Relaxed structures: Ta3Ti3WIr5

Hydrostatic pressure was applied to Ta3Ti3WIr5. The atoms and the lattice relaxed at each pressure.

Ta3Ti3WIr5 (Cmm2), relaxed in r2SCAN:
{"group": "Cmm2", "cell": {"a": 4.244, "b": 12.768, "c": 6.871}, "sites": [["Ir", "2b", 0, 0.5, 0.5166], ["Ir", "4e", 0, 0.1662, 0.5202], ["Ir", "4e", 0, 0.1708, 0.9722], ["Ta", "2a", 0, 0, 0.2474], ["Ta", "4e", 0, 0.3289, 0.247], ["Ti", "2a", 0, 0, 0.7597], ["Ti", "4e", 0, 0.3352, 0.7514], ["W", "2b", 0, 0.5, 0.9947]]}

Ta3Ti3WIr5 (Cmm2), relaxed in PBEsol:
{"group": "Cmm2", "cell": {"a": 4.214, "b": 12.687, "c": 6.852}, "sites": [["Ir", "2b", 0, 0.5, 0.5164], ["Ir", "4e", 0, 0.1662, 0.52], ["Ir", "4e", 0, 0.1708, 0.9736], ["Ta", "2a", 0, 0, 0.247], ["Ta", "4e", 0, 0.3295, 0.2472], ["Ti", "2a", 0, 0, 0.7595], ["Ti", "4e", 0, 0.3353, 0.7514], ["W", "2b", 0, 0.5, 0.9926]]}

Ta3Ti3WIr5 (Cmm2), relaxed in HSE06:
{"group": "Cmm2", "cell": {"a": 4.237, "b": 12.739, "c": 6.85}, "sites": [["Ir", "2b", 0, 0.5, 0.5159], ["Ir", "4e", 0, 0.1662, 0.5236], ["Ir", "4e", 0, 0.1711, 0.9682], ["Ta", "2a", 0, 0, 0.2473], ["Ta", "4e", 0, 0.3268, 0.2468], ["Ti", "2a", 0, 0, 0.7607], ["Ti", "4e", 0, 0.3354, 0.751], ["W", "2b", 0, 0.5, 0.9968]]}

Ta3Ti3WIr5 (Cmm2), at 2.5 GPa, relaxed in r2SCAN:
{"group": "Cmm2", "cell": {"a": 4.23, "b": 12.729, "c": 6.85}, "sites": [["Ir", "2b", 0, 0.5, 0.5165], ["Ir", "4e", 0, 0.1662, 0.5203], ["Ir", "4e", 0, 0.1708, 0.9724], ["Ta", "2a", 0, 0, 0.2473], ["Ta", "4e", 0, 0.329, 0.247], ["Ti", "2a", 0, 0, 0.7596], ["Ti", "4e", 0, 0.3353, 0.7514], ["W", "2b", 0, 0.5, 0.9943]]}

Ta3Ti3WIr5 (Cmm2), at 2.5 GPa, relaxed in PBEsol:
{"group": "Cmm2", "cell": {"a": 4.201, "b": 12.648, "c": 6.832}, "sites": [["Ir", "2b", 0, 0.5, 0.5163], ["Ir", "4e", 0, 0.1662, 0.5201], ["Ir", "4e", 0, 0.1708, 0.9737], ["Ta", "2a", 0, 0, 0.2469], ["Ta", "4e", 0, 0.3296, 0.2473], ["Ti", "2a", 0, 0, 0.7594], ["Ti", "4e", 0, 0.3353, 0.7514], ["W", "2b", 0, 0.5, 0.9922]]}

Ta3Ti3WIr5 (Cmm2), at 2.5 GPa, relaxed in HSE06:
{"group": "Cmm2", "cell": {"a": 4.224, "b": 12.699, "c": 6.831}, "sites": [["Ir", "2b", 0, 0.5, 0.5159], ["Ir", "4e", 0, 0.1663, 0.5237], ["Ir", "4e", 0, 0.171, 0.9685], ["Ta", "2a", 0, 0, 0.2472], ["Ta", "4e", 0, 0.3269, 0.2469], ["Ti", "2a", 0, 0, 0.7606], ["Ti", "4e", 0, 0.3354, 0.7511], ["W", "2b", 0, 0.5, 0.9961]]}

Ta3Ti3WIr5 (Cmm2), at 5 GPa, relaxed in r2SCAN:
{"group": "Cmm2", "cell": {"a": 4.218, "b": 12.691, "c": 6.829}, "sites": [["Ir", "2b", 0, 0.5, 0.5164], ["Ir", "4e", 0, 0.1662, 0.5205], ["Ir", "4e", 0, 0.1707, 0.9726], ["Ta", "2a", 0, 0, 0.2472], ["Ta", "4e", 0, 0.3291, 0.2471], ["Ti", "2a", 0, 0, 0.7595], ["Ti", "4e", 0, 0.3353, 0.7514], ["W", "2b", 0, 0.5, 0.9938]]}

Ta3Ti3WIr5 (Cmm2), at 5 GPa, relaxed in PBEsol:
{"group": "Cmm2", "cell": {"a": 4.188, "b": 12.61, "c": 6.812}, "sites": [["Ir", "2b", 0, 0.5, 0.5163], ["Ir", "4e", 0, 0.1662, 0.5203], ["Ir", "4e", 0, 0.1707, 0.9738], ["Ta", "2a", 0, 0, 0.2468], ["Ta", "4e", 0, 0.3296, 0.2474], ["Ti", "2a", 0, 0, 0.7593], ["Ti", "4e", 0, 0.3354, 0.7515], ["W", "2b", 0, 0.5, 0.9918]]}

Ta3Ti3WIr5 (Cmm2), at 5 GPa, relaxed in HSE06:
{"group": "Cmm2", "cell": {"a": 4.211, "b": 12.662, "c": 6.812}, "sites": [["Ir", "2b", 0, 0.5, 0.5158], ["Ir", "4e", 0, 0.1663, 0.5237], ["Ir", "4e", 0, 0.1709, 0.9688], ["Ta", "2a", 0, 0, 0.2471], ["Ta", "4e", 0, 0.3271, 0.2469], ["Ti", "2a", 0, 0, 0.7605], ["Ti", "4e", 0, 0.3355, 0.7512], ["W", "2b", 0, 0.5, 0.9955]]}

Ta3Ti3WIr5 (Cmm2), at 10 GPa, relaxed in r2SCAN:
{"group": "Cmm2", "cell": {"a": 4.193, "b": 12.617, "c": 6.793}, "sites": [["Ir", "2b", 0, 0.5, 0.5162], ["Ir", "4e", 0, 0.1662, 0.5207], ["Ir", "4e", 0, 0.1706, 0.9728], ["Ta", "2a", 0, 0, 0.247], ["Ta", "4e", 0, 0.3292, 0.2472], ["Ti", "2a", 0, 0, 0.7593], ["Ti", "4e", 0, 0.3354, 0.7514], ["W", "2b", 0, 0.5, 0.993]]}

Ta3Ti3WIr5 (Cmm2), at 10 GPa, relaxed in PBEsol:
{"group": "Cmm2", "cell": {"a": 4.165, "b": 12.539, "c": 6.775}, "sites": [["Ir", "2b", 0, 0.5, 0.5162], ["Ir", "4e", 0, 0.1662, 0.5205], ["Ir", "4e", 0, 0.1707, 0.974], ["Ta", "2a", 0, 0, 0.2467], ["Ta", "4e", 0, 0.3297, 0.2475], ["Ti", "2a", 0, 0, 0.7592], ["Ti", "4e", 0, 0.3355, 0.7515], ["W", "2b", 0, 0.5, 0.9911]]}

Ta3Ti3WIr5 (Cmm2), at 10 GPa, relaxed in HSE06:
{"group": "Cmm2", "cell": {"a": 4.188, "b": 12.593, "c": 6.774}, "sites": [["Ir", "2b", 0, 0.5, 0.5157], ["Ir", "4e", 0, 0.1663, 0.5237], ["Ir", "4e", 0, 0.1709, 0.9693], ["Ta", "2a", 0, 0, 0.247], ["Ta", "4e", 0, 0.3274, 0.247], ["Ti", "2a", 0, 0, 0.7603], ["Ti", "4e", 0, 0.3356, 0.7513], ["W", "2b", 0, 0.5, 0.9945]]}
